Magnetic moments of Ag2Zr2CrF14 (C2)

The starting structure is that of Zr2Ag2ZnF14 (C2/m), with Zn replaced by Cr.

Method
VASP relaxed the atoms and the lattice in PBE+U, with PBE PAW potentials (F, Cr_pv, Zr_sv, Ag), a 520 eV cutoff, Gaussian smearing of 0.05 eV, U = 3.7 eV on Cr d and 4×4×3 k-points along the computed cell's own vectors. r2SCAN was run once at that geometry, with no U, from the same starting spins. Its potential for Cr has the 3p shell in the core. The spins are collinear and spin–orbit coupling is left out, so no moment has an orbital part. An atom's moment is the part within a sphere round it, so the atoms' moments needn't add up to the cell's. In a test, such moments on V to Ni lay typically 0.2 to 0.4 μB from measured ordered moments.

Computing times, on virtual CPUs of a shared server
Method | k-points | Work | Runs | Total CPU time
PBE+U (VASP) | 4×4×3 | 1 cell of 19 atoms, relaxed | 10 | 8.4 h
r2SCAN (VASP) | 4×4×3 | 1 cell of 19 atoms, fixed geometry | 1 | 2.2 h
A total includes any relaxation, mostly from another method's geometry, and further runs for band edges, spin states, other properties or references, whose cells and meshes can differ.

The relaxed crystal lies within 0.1 Å of the higher symmetry C2/m. In a test of crystals so near a higher symmetry, about one in twenty had stopped over 1 meV per atom short of its minimum. The PBE+U formation energy is against the pure elements, each relaxed by the same method but with no U on Cr. It includes the fitted corrections of Wang et al. (2021) that the Materials Project uses: −0.462 eV for each F and −1.999 eV for each Cr. In a test on known compounds, such values lay typically 0.05 eV per atom from measured enthalpies, and over 0.18 in one case of ten. It doesn't show whether the crystal is stable against other compounds.

Structure
The crystal is monoclinic, C2 (No. 5), with a = 9.093 Å, b = 6.912 Å, c = 9.407 Å, β = 92.2°. These and the sites are of the conventional cell, and the computed one has 19 atoms.

Element | Site | Position | Spin moment in PBE+U (μB) | Spin moment in r2SCAN (μB)
F | 2b | 0, 0.9990, 1/2 | 0.00 | 0.00
F | 4c | 0.4220, 0.1970, 0.3692 | 0.00 | 0.01
F | 4c | 0.0780, 0.3011, 0.6308 | 0.00 | 0.01
F | 4c | 0.1899, 0.4986, 0.4050 | 0.00 | 0.01
F | 4c | 0.0847, 0.0009, 0.2161 | 0.01 | 0.00
F | 4c | 0.3052, 0.3224, 0.1434 | 0.02 | 0.00
F | 4c | 0.3018, 0.6753, 0.1449 | 0.02 | 0.00
F | 2a | 0, 0.4962, 0 | 0.18 | 0.00
Cr | 2b | 0, 0.4989, 1/2 | 2.90 | 2.86
Zr | 4c | 0.3886, 0.4990, 0.2981 | 0.01 | 0.00
Ag | 4c | 0.2959, 0.9986, 0.0935 | 0.33 | 0.00

Results
Net spin moment of the 19-atom cell: PBE+U gives 4.00 μB, r2SCAN gives 3.00 μB
Formation energy: PBE+U gives −3.165 eV/atom
Volume: PBE+U gives 15.55 Å³ per atom

In PBE+U the state given has parallel spins, and a gap at the computed k-points. Its spins started with sizes of 4 μB on Cr. The crystal was relaxed from a start with parallel spins. No other order was tried, so the true one is left open. While the symmetry was kept, the lowest of these states had partly filled d levels and no gap. So it was relaxed again with no symmetry, which lets the d orbitals fill otherwise. That lowered it by 5 meV per atom, and gave the structure and values here. The orders weren't compared again. Any distortions of under 0.02 Å were then averaged out. The crystal started in the space group C2/m and ended in C2. That change may belong to this one state at 0 K, and need not be seen in a sample. r2SCAN reached another spin state than PBE+U did.